Trigonal BiInSb2Se6 from first principles

This crystal was modelled from BiInSb2Te6 (R3m; itself made from BiSb3Te6 by substitution) by replacing Te by Se.

How was it computed?
We optimised the atoms and lattice with plane-wave r2SCAN+D3(BJ) in our DFT code, keeping the symmetry. We then ran the hybrid HSE06+D3(BJ) (VASP) on the result. For comparison we relaxed it with rVV10 (our DFT code).

Computing times, on virtual CPUs of a shared AMD EPYC server
Method | k-points | One run
r2SCAN+D3(BJ) (our DFT code) | 7×7×7 | 1.8 min on 2 CPUs
rVV10 (our DFT code) | 7×7×7 | 2.3 min on 1 CPU
r2SCAN+D4 (VASP) | 7×7×7 | not given
OFR2 (VASP) | 7×7×7 | not given
HSE06+D3(BJ) (VASP) | 4×4×4 | not given
One run is the wall time to compute the 10-atom cell from scratch, at fixed geometry with those k-points, plus any analysis of its bands, orbitals and charges, which differs between methods.

Spin-orbit coupling is left out of the properties listed below, though the crystal holds Bi and Sb.

Where are the atoms?
data_BiInSb2Se6
_symmetry_space_group_name_H-M 'R3m'
_symmetry_Int_Tables_number 160
_cell_length_a 4.042
_cell_length_b 4.042
_cell_length_c 57.522
_cell_angle_alpha 90
_cell_angle_beta 90
_cell_angle_gamma 120
loop_
_atom_site_label
_atom_site_fract_x
_atom_site_fract_y
_atom_site_fract_z
In1 0 0 0.3011
Sb1 0 0 0.698
Sb2 0 0 0.7998
Se1 0 0 0.6119
Se2 0 0 0.1064
Se3 0 0 0.8944
Se4 0 0 0.391
Se5 0 0 0.9988
Se6 0 0 0.4987
Bi1 0 0 0.1999

What does the calculation predict?
Band gap (eV): r2SCAN+D3(BJ) gives 0.50, HSE06+D3(BJ) gives 0.67, rVV10 gives 0.21
Formation energy (eV/atom): r2SCAN+D3(BJ) gives −0.413, rVV10 gives −0.340
Volume per atom (Å³): r2SCAN+D3(BJ) gives 27.14, rVV10 gives 28.18
Harmonic-mean electron mass (m_e): r2SCAN+D3(BJ) gives 0.162
Harmonic-mean hole mass (m_e): r2SCAN+D3(BJ) gives 0.56
Highest TO phonon at Γ (cm⁻¹): r2SCAN+D3(BJ) gives 206, rVV10 gives 189

In r2SCAN+D3(BJ) the valence edge is mainly Se p.

What is known of its stability?
At 0 K, r2SCAN+D3(BJ) finds no imaginary vibration at the zone centre.